Relaxed structures: CCl4

In CCl4, every Cl atom was replaced by F, Br or I. Each began in the structure of CCl4, and the atoms and the lattice relaxed within its symmetry.

CCl4 (Cmc21), unstable to distortion according to a learned potential, relaxed in HSE06+D3 (VASP):
{"group": "Cmc2_1", "cell": {"a": 9.76, "b": 9.856, "c": 5.98}, "sites": [["C", "4a", 0, 0.2199, 0.0004], ["Cl", "4a", 0, 0.2408, 0.7087], ["Cl", "4a", 0, 0.3809, 0.1294], ["Cl", "8b", 0.1471, 0.1305, 0.0824]]}

CCl4 (Cmc21), unstable to distortion according to a learned potential, relaxed in rev-vdW-DF2 (Quantum ESPRESSO):
{"group": "Cmc2_1", "cell": {"a": 9.409, "b": 9.489, "c": 5.73}, "sites": [["C", "4a", 0, 0.2179, 0], ["Cl", "4a", 0, 0.2382, 0.691], ["Cl", "4a", 0, 0.3893, 0.1335], ["Cl", "8b", 0.155, 0.125, 0.0894]]}

CCl4 (Cmc21), unstable to distortion according to a learned potential, relaxed in r2SCAN+D3(BJ) (VASP):
{"group": "Cmc2_1", "cell": {"a": 9.435, "b": 9.483, "c": 5.704}, "sites": [["C", "4a", 0, 0.2193, 0.0001], ["Cl", "4a", 0, 0.2389, 0.6922], ["Cl", "4a", 0, 0.3893, 0.1323], ["Cl", "8b", 0.1532, 0.1271, 0.0893]]}

CCl4 (Cmc21), unstable to distortion according to a learned potential, relaxed in optB88-vdW (SIESTA):
{"group": "Cmc2_1", "cell": {"a": 8.862, "b": 9.168, "c": 5.431}, "sites": [["C", "4a", 0, 0.2127, 0.9991], ["Cl", "4a", 0, 0.2235, 0.6699], ["Cl", "4a", 0, 0.3966, 0.1265], ["Cl", "8b", 0.1664, 0.12, 0.1038]]}

CF4 (Cmc21), relaxed in HSE06+D3 (VASP):
{"group": "Cmc2_1", "cell": {"a": 7.54, "b": 7.891, "c": 4.646}, "sites": [["C", "4a", 0, 0.2196, 0.0007], ["F", "4a", 0, 0.2222, 0.7154], ["F", "4a", 0, 0.3767, 0.1004], ["F", "8b", 0.1435, 0.139, 0.0934]]}

CF4 (Cmc21), relaxed in rev-vdW-DF2 (Quantum ESPRESSO):
{"group": "Cmc2_1", "cell": {"a": 7.478, "b": 7.846, "c": 4.632}, "sites": [["C", "4a", 0, 0.2186, 0.0006], ["F", "4a", 0, 0.2227, 0.7109], ["F", "4a", 0, 0.3782, 0.1043], ["F", "8b", 0.1467, 0.136, 0.0937]]}

CF4 (Cmc21), relaxed in r2SCAN+D3(BJ) (VASP):
{"group": "Cmc2_1", "cell": {"a": 7.22, "b": 7.644, "c": 4.435}, "sites": [["C", "4a", 0, 0.2174, 0.0007], ["F", "4a", 0, 0.2176, 0.7002], ["F", "4a", 0, 0.3813, 0.1017], ["F", "8b", 0.1508, 0.1345, 0.1003]]}

CF4 (Cmc21), relaxed in optB88-vdW (SIESTA):
{"group": "Cmc2_1", "cell": {"a": 6.879, "b": 7.305, "c": 4.319}, "sites": [["C", "4a", 0, 0.2145, 0.0006], ["F", "4a", 0, 0.2231, 0.6884], ["F", "4a", 0, 0.3861, 0.1192], ["F", "8b", 0.1608, 0.1237, 0.0975]]}

CBr4 (Cmc21), unstable to distortion according to a learned potential, relaxed in HSE06+D3 (VASP):
{"group": "Cmc2_1", "cell": {"a": 10.513, "b": 10.438, "c": 6.318}, "sites": [["Br", "4a", 0, 0.249, 0.6979], ["Br", "4a", 0, 0.3879, 0.1406], ["Br", "8b", 0.1501, 0.1292, 0.0822], ["C", "4a", 0, 0.2226, 0.0003]]}

CBr4 (Cmc21), unstable to distortion according to a learned potential, relaxed in rev-vdW-DF2 (Quantum ESPRESSO):
{"group": "Cmc2_1", "cell": {"a": 10.083, "b": 10.033, "c": 6.072}, "sites": [["Br", "4a", 0, 0.2447, 0.6799], ["Br", "4a", 0, 0.3955, 0.1439], ["Br", "8b", 0.1592, 0.122, 0.0898], ["C", "4a", 0, 0.2184, 0.9998]]}

CBr4 (Cmc21), unstable to distortion according to a learned potential, relaxed in r2SCAN+D3(BJ) (VASP):
{"group": "Cmc2_1", "cell": {"a": 10.125, "b": 10.069, "c": 6.068}, "sites": [["Br", "4a", 0, 0.2447, 0.6824], ["Br", "4a", 0, 0.3948, 0.1418], ["Br", "8b", 0.1571, 0.1243, 0.0895], ["C", "4a", 0, 0.2198, 0]]}

CBr4 (Cmc21), unstable to distortion according to a learned potential, relaxed in optB88-vdW (SIESTA):
{"group": "Cmc2_1", "cell": {"a": 9.596, "b": 9.669, "c": 5.83}, "sites": [["Br", "4a", 0, 0.2296, 0.6622], ["Br", "4a", 0, 0.4032, 0.1356], ["Br", "8b", 0.169, 0.1174, 0.1034], ["C", "4a", 0, 0.213, 0.9986]]}

CI4 (Cmc21), unstable to distortion according to a learned potential, relaxed in HSE06+D3 (VASP):
{"group": "Cmc2_1", "cell": {"a": 11.543, "b": 11.373, "c": 6.631}, "sites": [["C", "4a", 0, 0.225, 0.0004], ["I", "4a", 0, 0.2647, 0.6826], ["I", "4a", 0, 0.39, 0.1628], ["I", "8b", 0.1526, 0.1281, 0.0787]]}

CI4 (Cmc21), unstable to distortion according to a learned potential, relaxed in rev-vdW-DF2 (Quantum ESPRESSO):
{"group": "Cmc2_1", "cell": {"a": 11.026, "b": 10.81, "c": 6.49}, "sites": [["C", "4a", 0, 0.2183, 0.9998], ["I", "4a", 0, 0.2518, 0.6663], ["I", "4a", 0, 0.4008, 0.1529], ["I", "8b", 0.1632, 0.1199, 0.0921]]}

CI4 (Cmc21), unstable to distortion according to a learned potential, relaxed in r2SCAN+D3(BJ) (VASP):
{"group": "Cmc2_1", "cell": {"a": 11.084, "b": 10.888, "c": 6.515}, "sites": [["C", "4a", 0, 0.2198, 0], ["I", "4a", 0, 0.2523, 0.6706], ["I", "4a", 0, 0.399, 0.1521], ["I", "8b", 0.1608, 0.122, 0.0902]]}

CI4 (Cmc21), unstable to distortion according to a learned potential, relaxed in optB88-vdW (SIESTA):
{"group": "Cmc2_1", "cell": {"a": 10.585, "b": 10.365, "c": 6.346}, "sites": [["C", "4a", 0, 0.2107, 0.9979], ["I", "4a", 0, 0.2311, 0.6491], ["I", "4a", 0, 0.4101, 0.1403], ["I", "8b", 0.174, 0.1143, 0.108]]}
